Relaxed structures: Zr4Co7Ge6

In Zr4Co7Ge6, every Co atom was replaced by Ni, Ir or Pt. Each began in the structure of Zr4Co7Ge6, and the atoms and the lattice relaxed within its symmetry.

Zr4Ir7Ge6 (Im-3m), relaxed in PBEsol (Quantum ESPRESSO):
{"group": "Im-3m", "cell": {"a": 8.141}, "sites": [["Ge", "12e", 0, 0, 0.3133], ["Ir", "2a", 0, 0, 0], ["Ir", "12d", 0, 0.25, 0.5], ["Zr", "8c", 0.25, 0.25, 0.25]]}

Zr4Ir7Ge6 (Im-3m), held on the lattice of Zr4Co7Ge6, relaxed in r2SCAN (VASP):
{"group": "Im-3m", "cell": {"a": 7.825}, "sites": [["Ge", "12e", 0, 0, 0.3095], ["Ir", "2a", 0, 0, 0], ["Ir", "12d", 0, 0.25, 0.5], ["Zr", "8c", 0.25, 0.25, 0.25]]}

Zr4Ir7Ge6 (Im-3m), held on the lattice of Zr4Co7Ge6, relaxed in PBEsol (Quantum ESPRESSO):
{"group": "Im-3m", "cell": {"a": 7.775}, "sites": [["Ge", "12e", 0, 0, 0.3085], ["Ir", "2a", 0, 0, 0], ["Ir", "12d", 0, 0.25, 0.5], ["Zr", "8c", 0.25, 0.25, 0.25]]}
